Orthorhombic Mg2Mn3O8 from first principles

The starting structure is Materials Project mp-770423.

Method
VASP relaxed the atoms and the lattice in PBE+U, with PBE PAW potentials (O, Mg, Mn_pv), a 520 eV cutoff, Gaussian smearing of 0.05 eV, U = 3.9 eV on Mn d and 4×5×3 k-points along the computed cell's own vectors. r2SCAN was run once at that geometry, with no U, from the same starting spins. The spins are collinear and spin–orbit coupling is left out, so no moment has an orbital part. An atom's moment is the part within a sphere round it, so the atoms' moments needn't add up to the cell's. In a test, such moments on V to Ni lay typically 0.2 to 0.4 μB from measured ordered moments. In a test, a search of spin orders like the one below ended with antiparallel spins for three in four known antiferromagnets, and with parallel ones for seven in eight ferromagnets.

Computing times, on virtual CPUs of a shared server
Method | k-points | Work | Runs | Total CPU time
PBE+U (VASP) | 4×5×3 | 1 cell of 26 atoms, relaxed | 4 | 2.3 h
r2SCAN (VASP) | 4×5×3 | 1 cell of 26 atoms, fixed geometry | 1 | 76 min
A total includes any relaxation, mostly from another method's geometry, and further runs for band edges, spin states, other properties or references, whose cells and meshes can differ.

The PBE+U formation energy is against the pure elements, each relaxed by the same method but with no U on Mn. It includes the fitted corrections of Wang et al. (2021) that the Materials Project uses: −0.687 eV for each O and −1.668 eV for each Mn. In a test on known compounds, such values lay typically 0.05 eV per atom from measured enthalpies, and over 0.18 in one case of ten. It doesn't show whether the crystal is stable against other compounds.

Structure
The crystal is orthorhombic (Pmn21). Its 26-atom cell in POSCAR format:
Mg2Mn3O8
1.0
5.8501 0 0
0 4.9697 0
0 0 9.46
O Mg Mn
16 4 6
Direct
0.5 0.1814 0.8925
0.5 0.8477 0.3934
0.5 0.5134 0.6082
0.5 0.4521 0.1132
0.7203 0.9882 0.62
0.7375 0.3491 0.3972
0.7625 0.6509 0.8972
0.7797 0.0118 0.12
0 0.1523 0.8934
0 0.4866 0.1082
0 0.8186 0.3925
0 0.5479 0.6132
0.2203 0.0118 0.12
0.2375 0.6509 0.8972
0.2625 0.3491 0.3972
0.2797 0.9882 0.62
0.5 0.8196 0.7811
0.5 0.8268 0.1814
0 0.1732 0.6814
0 0.1804 0.2811
0.5 0.1804 0.5027
0.7409 0.3273 0.9996
0.7591 0.6727 0.4996
0 0.8196 0.0027
0.2409 0.6727 0.4996
0.2591 0.3273 0.9996

Spin moments in μB, in the same order of atoms:
PBE+U: −0.04 −0.07 −0.09 −0.08 −0.05 −0.04 −0.04 −0.05 −0.07 −0.09 −0.04 −0.08 −0.05 −0.04 −0.04 −0.05 0.00 0.01 0.01 0.00 3.12 3.11 3.11 3.12 3.11 3.11
r2SCAN: 0.05 −0.02 −0.02 0.00 0.00 0.05 0.05 0.00 −0.02 −0.02 0.05 0.00 0.00 0.05 0.05 0.00 0.01 0.01 0.01 0.01 2.90 2.88 2.88 2.90 2.88 2.88

Results
Net spin moment of the 26-atom cell: PBE+U gives 18.00 μB, r2SCAN gives 18.00 μB
Formation energy: PBE+U gives −2.260 eV/atom
Volume: PBE+U gives 10.58 Å³ per atom

In PBE+U the state given has parallel spins, and a gap at the computed k-points. Its spins started with sizes of 5 μB on Mn. The crystal was first relaxed from a start with parallel spins, and two other patterns of signs were then tried at that geometry. The first state is the one given. The nearest other had antiparallel spins that don't cancel, with a net moment of 6.00 μB for this cell, and lay 16 meV per atom of Mn above it. An order that wasn't tried may lie lower. The relaxation kept the symmetry of the atoms and their starting spins. Any distortions of under 0.02 Å were then averaged out.